Relaxed structures: Zn2AgBiO4

Biaxial strain was applied to Zn2AgBiO4 in the (001) plane. Positive strain is tensile. Indices refer to the conventional cell of the ordered crystal (Pmc21). The atoms and the rest of the lattice relaxed, so that the only stress is the imposed one.

Zn2AgBiO4 (Pmc21), +1.5% biaxial strain in the (001) plane, relaxed in PBEsol (VASP):
{"group": "Pmc2_1", "cell": {"a": 3.107, "b": 11.616, "c": 6.104}, "sites": [["Ag", "2a", 0, 0.3848, 0.9812], ["Bi", "2b", 0.5, 0.1329, 0.0204], ["O", "2a", 0, 0.3049, 0.6773], ["O", "2a", 0, 0.4337, 0.3066], ["O", "2b", 0.5, 0.0381, 0.6592], ["O", "2b", 0.5, 0.196, 0.3478], ["Zn", "2a", 0, 0.1437, 0.5382], ["Zn", "2b", 0.5, 0.3619, 0.4694]]}

Zn2AgBiO4 (Pmc21), +3% biaxial strain in the (001) plane, relaxed in PBEsol (VASP):
{"group": "Pmc2_1", "cell": {"a": 3.152, "b": 11.787, "c": 6.048}, "sites": [["Ag", "2a", 0, 0.3849, 0.9825], ["Bi", "2b", 0.5, 0.1309, 0.0185], ["O", "2a", 0, 0.3034, 0.6782], ["O", "2a", 0, 0.4332, 0.3108], ["O", "2b", 0.5, 0.0382, 0.6557], ["O", "2b", 0.5, 0.1963, 0.3482], ["Zn", "2a", 0, 0.1448, 0.5366], ["Zn", "2b", 0.5, 0.3607, 0.4695]]}

Zn2AgBiO4 (Pmc21), +4.5% biaxial strain in the (001) plane, relaxed in PBEsol (VASP):
{"group": "Pmc2_1", "cell": {"a": 3.198, "b": 11.959, "c": 5.997}, "sites": [["Ag", "2a", 0, 0.3852, 0.9833], ["Bi", "2b", 0.5, 0.1285, 0.0172], ["O", "2a", 0, 0.3025, 0.6787], ["O", "2a", 0, 0.4326, 0.3144], ["O", "2b", 0.5, 0.0385, 0.6529], ["O", "2b", 0.5, 0.1967, 0.3489], ["Zn", "2a", 0, 0.1466, 0.5352], ["Zn", "2b", 0.5, 0.3597, 0.4693]]}

Zn2AgBiO4 (Pmc21), +4.5% biaxial strain in the (001) plane, other dimensions held, relaxed in PBEsol (VASP):
{"group": "Pmc2_1", "cell": {"a": 3.198, "b": 11.959, "c": 6.164}, "sites": [["Ag", "2a", 0, 0.386, 0.9695], ["Bi", "2b", 0.5, 0.1232, 0.0372], ["O", "2a", 0, 0.31, 0.6664], ["O", "2a", 0, 0.4283, 0.2954], ["O", "2b", 0.5, 0.0433, 0.6694], ["O", "2b", 0.5, 0.1933, 0.3572], ["Zn", "2a", 0, 0.1512, 0.5492], ["Zn", "2b", 0.5, 0.3606, 0.4555]]}
